Relaxed structures: Ru3Ir

Biaxial strain was applied to Ru3Ir in the (001) plane. Positive strain is tensile. Indices refer to the conventional cell of the ordered crystal (Pmm2). On the hexagonal axes of the simpler crystal in which Ru and Ir aren't told apart, (001) is of the type {10-10}. The atoms and the rest of the lattice relaxed, so that the only stress is the imposed one.

Ru3Ir (Pmm2), relaxed in PBE (VASP):
{"group": "Pmm2", "cell": {"a": 2.728, "b": 4.317, "c": 4.732}, "sites": [["Ir", "1b", 0, 0.5, 0.8335], ["Ru", "1a", 0, 0, 0.1683], ["Ru", "1c", 0.5, 0, 0.6646], ["Ru", "1d", 0.5, 0.5, 0.3336]]}

Ru3Ir (Pmm2), +1.5% biaxial strain in the (001) plane, relaxed in PBE (VASP):
{"group": "Pmm2", "cell": {"a": 2.769, "b": 4.382, "c": 4.689}, "sites": [["Ir", "1b", 0, 0.5, 0.8326], ["Ru", "1a", 0, 0, 0.1688], ["Ru", "1c", 0.5, 0, 0.6659], ["Ru", "1d", 0.5, 0.5, 0.3327]]}

Ru3Ir (Pmm2), +3% biaxial strain in the (001) plane, relaxed in PBE (VASP):
{"group": "Pmm2", "cell": {"a": 2.81, "b": 4.446, "c": 4.65}, "sites": [["Ir", "1b", 0, 0.5, 0.8319], ["Ru", "1a", 0, 0, 0.1691], ["Ru", "1c", 0.5, 0, 0.6668], ["Ru", "1d", 0.5, 0.5, 0.3322]]}

Ru3Ir (Pmm2), +4.5% biaxial strain in the (001) plane, relaxed in PBE (VASP):
{"group": "Pmm2", "cell": {"a": 2.851, "b": 4.511, "c": 4.612}, "sites": [["Ir", "1b", 0, 0.5, 0.8315], ["Ru", "1a", 0, 0, 0.1693], ["Ru", "1c", 0.5, 0, 0.6675], ["Ru", "1d", 0.5, 0.5, 0.3317]]}

Ru3Ir (Pmm2), +4.5% biaxial strain in the (001) plane, other dimensions held, relaxed in PBE (VASP):
{"group": "Pmm2", "cell": {"a": 2.851, "b": 4.511, "c": 4.732}, "sites": [["Ir", "1b", 0, 0.5, 0.8322], ["Ru", "1a", 0, 0, 0.1685], ["Ru", "1c", 0.5, 0, 0.6666], ["Ru", "1d", 0.5, 0.5, 0.3327]]}
